Relaxed structures: HfTiSSe3

Sheets with different numbers of (100) layers were taken from layered HfTiSSe3, stacked as in the bulk. Indices refer to the conventional cell of the ordered crystal (Pm). Each sheet stands free in vacuum, and its atoms and in-plane lattice relaxed.

HfTiSSe3 (Pm), relaxed in rVV10:
{"group": "Pm", "cell": {"a": 6.072, "b": 3.658, "c": 6.335, "beta": 90.06}, "sites": [["Hf", "1a", 0.9948, 0, 0.996], ["S", "1a", 0.7701, 0, 0.6569], ["Se", "1a", 0.2512, 0, 0.3429], ["Se", "1b", 0.2627, 0.5, 0.8246], ["Se", "1b", 0.7317, 0.5, 0.1769], ["Ti", "1b", 0.9895, 0.5, 0.5027]]}

A sheet of HfTiSSe3 (Pm), 1 layer, relaxed in r2SCAN+D3(BJ):
6
Lattice="6.2731 0 0 0 3.6286 0 0 0 16.2241" pbc="T T F"
Se 1.093 1.814 6.545
Se 4.139 0 6.588
Hf 0.016 0 8.146
Ti 3.113 1.814 8.129
S 2.163 0 9.458
Se 5.158 1.814 9.704

A sheet of HfTiSSe3 (Pm), 1 layer, relaxed in rVV10:
6
Lattice="6.3296 0 0 0 3.6574 0 0 0 16.2241" pbc="T T F"
Se 1.106 1.829 6.511
Se 4.18 0 6.557
Hf 0.013 0 8.149
Ti 3.135 1.829 8.138
S 2.185 0 9.473
Se 5.205 1.829 9.741

A sheet of HfTiSSe3 (Pm), 2 layers, relaxed in r2SCAN+D3(BJ):
12
Lattice="6.2685 0 0 0 3.6249 0 0 0 22.2974" pbc="T T F"
Se 1.098 1.812 6.537
Se 4.129 0 6.59
Hf 0.022 0 8.13
Ti 3.118 1.812 8.142
S 2.155 0 9.467
Se 5.158 1.812 9.69
Se 1.088 1.812 12.616
Se 4.124 0 12.669
Hf 0.012 0 14.219
Ti 3.103 1.812 14.203
S 2.152 0 15.537
Se 5.148 1.812 15.778

A sheet of HfTiSSe3 (Pm), 2 layers, relaxed in rVV10:
12
Lattice="6.3298 0 0 0 3.6578 0 0 0 22.2974" pbc="T T F"
Se 1.111 1.829 6.492
Se 4.167 0 6.552
Hf 0.022 0 8.117
Ti 3.147 1.829 8.147
S 2.174 0 9.478
Se 5.209 1.829 9.716
Se 4.168 0 12.647
Se 1.102 1.829 12.591
Hf 0.01 0 14.231
Ti 3.128 1.829 14.223
S 2.176 0 15.561
Se 5.199 1.829 15.824

A sheet of HfTiSSe3 (Pm), 3 layers, relaxed in r2SCAN+D3(BJ):
18
Lattice="6.2668 0 0 0 3.6236 0 0 0 28.3707" pbc="T T F"
Se 1.095 1.812 6.546
Se 4.125 0 6.598
Hf 0.018 0 8.139
Ti 3.114 1.812 8.151
S 2.152 0 9.476
Se 5.153 1.812 9.7
Se 1.096 1.812 12.61
Se 4.118 0 12.673
Hf 0.02 0 14.203
Ti 3.112 1.812 14.217
S 2.147 0 15.545
Se 5.153 1.812 15.762
Se 4.118 0 18.733
Se 1.082 1.812 18.68
Hf 0.006 0 20.284
Ti 3.097 1.812 20.267
S 2.146 0 21.601
Se 5.141 1.812 21.842

A sheet of HfTiSSe3 (Pm), 3 layers, relaxed in rVV10:
18
Lattice="6.3303 0 0 0 3.6581 0 0 0 28.3707" pbc="T T F"
Se 4.163 0 6.549
Se 1.107 1.829 6.49
Hf 0.017 0 8.115
Ti 3.144 1.829 8.147
S 2.17 0 9.475
Se 5.205 1.829 9.714
Se 4.157 0 12.644
Se 1.108 1.829 12.572
Hf 0.022 0 14.199
Ti 3.145 1.829 14.233
S 2.167 0 15.567
Se 5.206 1.829 15.798
Se 4.164 0 18.722
Se 1.097 1.829 18.666
Hf 0.005 0 20.307
Ti 3.123 1.829 20.296
S 2.172 0 21.636
Se 5.195 1.829 21.898
